Relaxed structures: Ag2Te3Mo3O16

One point defect at a time was put into Ag2Te3Mo3O16: O vacancy (site 3 of 8); Te interstitial. The perfect cell has 24 atoms. Its lattice was held, and the atoms relaxed.

A neutral O vacancy (site 3 of 8) in Ag2Te3Mo3O16 (C2), 24-atom cell, spin-polarized, relaxed in r2SCAN:
23
Lattice="-4.5392 0 5.8731 5.1722 -5.6407 -0.0104 5.1722 5.6407 -0.0104" pbc="T T T"
Te 2.873 3.005 0.041
Te 2.775 -2.334 0.162
Ag 0.393 0.09 0.263
O 8.631 -0.999 0.826
O 3.926 -0.94 0.822
O 4.298 2.069 0.865
O 1.612 -2.101 1.6
O 6.191 0.728 1.575
O 5.127 -4.084 1.864
O 1.788 3.454 2.49
Mo 5.456 2.006 2.76
Te 3.029 4.838 2.86
Ag 2.747 -0.546 2.972
O -0.643 -1.923 3.239
Mo 0.429 2.235 3.414
O 4.248 1.019 3.504
O 1.533 -3.667 3.953
O 4.459 -2.106 4.271
O -0.616 0.876 4.471
O 1.713 1.72 4.676
O -2.724 -1.132 4.902
O 1.716 -0.953 5.108
Mo 0.696 0.285 5.754

A neutral O vacancy (site 3 of 8) in Ag2Te3Mo3O16 (C2), 24-atom cell, spin-polarized, relaxed in PBEsol:
23
Lattice="-4.5427 0 5.8052 5.1159 -5.5991 -0.0569 5.1159 5.5991 -0.0569" pbc="T T T"
Te 2.794 2.996 0.003
Te 2.699 -2.407 0.079
Ag 0.677 0.226 0.419
O 3.909 -0.994 0.722
O 8.59 -0.974 0.723
O 4.247 2.018 0.804
O 6.099 0.659 1.538
O 1.611 -2.159 1.605
O 4.952 -4.012 1.722
O 1.764 3.395 2.385
Mo 5.348 1.985 2.694
Ag 2.634 -0.486 2.786
Te 2.975 4.863 2.761
O -0.67 -1.916 3.259
Mo 0.396 2.262 3.32
O 4.085 1.007 3.384
O 1.464 -3.71 3.964
O 4.356 -2.09 4.072
O -0.645 0.856 4.336
O 1.645 1.758 4.632
O -2.819 -1.091 4.864
O 1.713 -0.917 4.971
Mo 0.62 0.26 5.657

A neutral Te interstitial in Ag2Te3Mo3O16 (C2), 24-atom cell, spin-polarized, relaxed in r2SCAN (doubtful: the result may have an error that comes from the set-up or the analysis):
25
Lattice="-4.5392 0 5.8731 5.1722 -5.6407 -0.0104 5.1722 5.6407 -0.0104" pbc="T T T"
Te 2.617 2.992 0.191
O 3.887 -1 0.519
O 4.111 1.867 0.828
O 3.533 4.52 0.883
O 1.507 -2.334 1.276
O 6.098 0.55 1.416
O 1.084 1.05 1.73
O 3.996 -3.321 1.983
O 1.629 3.56 2.242
Mo 5.291 2.05 2.465
Te 2.882 -2.059 2.811
Ag 2.881 0.595 2.811
Te 2.883 4.911 2.81
Mo 0.473 2.05 3.155
O 4.14 3.563 3.377
O 1.768 -3.323 3.636
O 4.679 1.051 3.891
O -0.339 0.552 4.206
O 4.256 -2.334 4.344
O 2.23 4.519 4.735
O 1.652 1.867 4.794
O 1.872 -1 5.1
Te 3.145 2.993 5.431
Ag 0.613 -5.34 5.747
Mo 0.611 0.069 5.746

A neutral Te interstitial in Ag2Te3Mo3O16 (C2), 24-atom cell, spin-polarized, relaxed in PBEsol (doubtful: the result may have an error that comes from the set-up or the analysis):
25
Lattice="-4.5427 0 5.8052 5.1159 -5.5991 -0.0569 5.1159 5.5991 -0.0569" pbc="T T T"
Te 7.63 -2.622 0.099
O 3.799 -1.02 0.451
O 4.094 1.804 0.78
O 3.508 4.482 0.848
O 1.416 -2.301 1.258
O 6.064 0.541 1.426
O 1.039 1.071 1.62
O 3.893 -3.302 1.871
O 1.558 3.524 2.174
Mo 5.235 2.029 2.406
Te 2.825 -1.968 2.732
Ag 2.825 0.658 2.732
Te 2.824 4.944 2.732
Mo 0.414 2.029 3.058
O 4.091 3.524 3.291
O 1.757 -3.302 3.593
O 4.612 1.069 3.843
O -0.415 0.542 4.037
O 4.233 -2.301 4.206
O 2.141 4.482 4.617
O 1.556 1.803 4.684
O 1.85 -1.021 5.013
Te 3.135 2.977 5.309
Ag 0.553 -5.432 5.635
Mo 0.554 0.105 5.634
